Relaxed structures: B3N2P

In B3N2P, one B atom in 18 (site 4 of 6) was replaced by Al, Si or Ge. All runs used one cell of 36 atoms, in which the atoms and the lattice relaxed.

Al substituting for B (site 4 of 6) in B3N2P (Cm), 1 in 18, relaxed in PBE (VASP):
36
Lattice="5.342 -4.1763 0.0203 5.342 4.1763 0.0203 -1.8722 0 6.5473" pbc="T T T"
B 5.451 -2.817 0.642
Al 8.415 -1.392 0.614
B 3.012 0.045 0.589
B 5.451 0.033 0.642
B 8.354 1.347 0.609
B 5.584 2.784 0.641
P 1.255 0.026 1.21
P 6.598 1.366 1.23
P 6.395 -1.392 1.27
N 4.134 -2.833 1.673
N 4.134 0.048 1.673
N 4.356 2.784 1.807
B 4.016 -1.392 2.599
B 9.444 -0.019 2.628
B 4.102 1.411 2.608
B 6.9 -1.392 3.12
B 1.558 0.005 3.106
B 6.9 1.387 3.126
N 2.477 -1.392 3.427
N 7.85 -0.017 3.404
N 2.508 1.409 3.384
N -0.114 0.008 3.73
N 5.193 -1.392 3.754
N 5.228 1.385 3.75
B 5.009 -2.784 4.634
B 5.009 0 4.634
B 5.047 2.784 4.679
B 8.226 0.017 4.944
B 2.884 1.375 4.923
B 2.851 -1.392 4.984
N 3.619 -2.786 5.422
N 3.619 0.002 5.422
N 3.626 2.784 5.423
P 6.542 0.149 5.724
P 1.2 1.243 5.703
P 1.196 -1.392 5.975

Si substituting for B (site 4 of 6) in B3N2P (Cm), 1 in 18, relaxed in PBE (VASP):
36
Lattice="5.1877 -4.0702 -0.1412 5.1877 4.0702 -0.1412 -2.016 0 7.1483" pbc="T T T"
B 5.47 2.713 -0.112
B 8.085 1.283 0.461
Si 3.643 2.713 0.511
B 2.897 0.074 0.602
P 6.257 1.422 1.022
P 6.356 -1.357 1.134
P 1.07 -0.066 1.163
B 5.167 -2.707 1.272
B 5.167 -0.007 1.272
N 3.835 -2.738 1.919
N 3.835 0.025 1.919
N 3.818 2.713 2.179
B 8.89 -0.044 2.733
B 3.674 -1.357 2.813
B 3.702 1.401 2.875
B 6.53 -1.357 3.162
B 6.53 1.397 3.155
B 1.342 -0.041 3.296
N 7.388 0.022 3.464
N 2.197 -1.357 3.581
N 2.2 1.335 3.605
N 5.039 -1.357 3.831
N 5.042 1.366 3.878
N -0.145 -0.01 4.019
B 4.793 -2.715 4.719
B 4.793 0.001 4.719
B 4.855 2.713 4.785
B 7.876 0.098 4.992
B 2.688 1.259 5.133
B 2.755 -1.357 5.217
N 3.462 -2.693 5.342
N 3.462 -0.02 5.342
N 3.467 2.713 5.487
P 6.248 0.109 6.063
P 1.061 1.247 6.204
P 1.126 -1.357 6.396

Ge substituting for B (site 4 of 6) in B3N2P (Cm), 1 in 18, relaxed in PBE (VASP):
36
Lattice="5.3268 -4.1972 0.0199 5.3268 4.1972 0.0199 -1.8672 0 6.5459" pbc="T T T"
Ge 8.294 -1.399 0.515
B 5.446 -2.838 0.626
B 3.018 0.005 0.603
B 5.446 0.04 0.626
B 8.345 1.394 0.623
B 5.561 2.798 0.632
P 1.255 0.018 1.212
P 6.581 1.381 1.232
P 6.339 -1.399 1.316
N 4.128 -2.837 1.683
N 4.128 0.039 1.683
N 4.288 2.798 1.775
B 4.008 -1.399 2.608
B 9.387 -0.009 2.625
B 4.06 1.408 2.605
B 1.563 -0.001 3.115
B 6.889 1.4 3.135
B 6.878 -1.399 3.155
N 2.492 -1.399 3.416
N 7.833 -0.015 3.412
N 2.506 1.414 3.392
N -0.12 0.001 3.718
N 5.207 1.398 3.737
N 5.213 -1.399 3.77
B 5.006 -2.807 4.635
B 5.006 0.009 4.635
B 5.03 2.798 4.671
B 2.887 1.384 4.931
B 2.847 -1.399 4.968
B 8.214 0.016 4.951
N 3.626 -2.798 5.421
N 3.626 0 5.421
N 3.61 2.798 5.436
P 6.54 0.229 5.738
P 1.213 1.17 5.718
P 1.199 -1.399 5.928
